Computed properties of Pb2Sn4Zn2SeS7 (P1)

This crystal was modelled from PbSn2ZnS4 (Cm; itself made from PbSnSeTe by substitution) by replacing 12.5% of the S by Se in an ordered pattern.

How was it computed?
The geometry is from PBEsol (VASP, 450 eV cutoff). Single-point runs followed with the hybrid HSE06 (VASP). Values from the machine-learned potential PET-OMat-S follow a separate relaxation.

Computing times, on virtual CPUs of a shared Intel Xeon server
Method | k-points | One run
PBEsol (VASP) | 4×4×3 | not given
r2SCAN (GPAW) | 4×4×3 | 27 min on 8 CPUs
sX-LDA (VASP) | 2×2×2 | not given
HSE06 (VASP) | 2×2×2 | not given
PET-OMat-S | n/a | under 1 s on 1 CPU
One run is the wall time to compute the 16-atom cell from scratch, at fixed geometry with those k-points, plus any analysis of its bands, orbitals and charges, which differs between methods.

Spin-orbit coupling is left out of the properties listed below, though the crystal holds Pb. The formation energy's elemental references include the S8 molecule.

What does the calculation predict?
Method | Band gap (eV) | Formation energy (eV/atom) | Volume per atom (Å³) | Bulk modulus (GPa)
PBEsol | 0.65 | −0.514 | 24.23 | n/a
HSE06 | 1.20 | n/a | n/a | n/a
PET-OMat-S | n/a | −0.516 | 26.59 | 22

In PBEsol the gap is indirect; the valence edge is mainly S p and Sn s.

What is known of its stability?
At 0 K, PET-OMat-S finds no imaginary vibration at the zone centre.

Where are the atoms?
Triclinic, P1 (No. 1), with a = 7.673 Å, b = 7.674 Å, c = 7.832 Å, α = 87.5°, β = 71.9°, γ = 62.9°
Se (0.249, 0.116, 0.733)
S (0.754, 0.624, 0.739), (0.320, 0.912, 0.189), (0.818, 0.413, 0.186), (0.694, 0.112, 0.834), (0.195, 0.611, 0.833), (0.739, 0.912, 0.351), (0.241, 0.417, 0.348)
Zn (0.506, 0.942, 0.902), (0.991, 0.457, 0.901)
Sn (0.517, 0.732, 0.427), (0.022, 0.233, 0.423), (0.504, 0.275, 0.544), (0.998, 0.774, 0.549)
Pb (0.973, 0.984, 0.023), (0.477, 0.486, 0.019)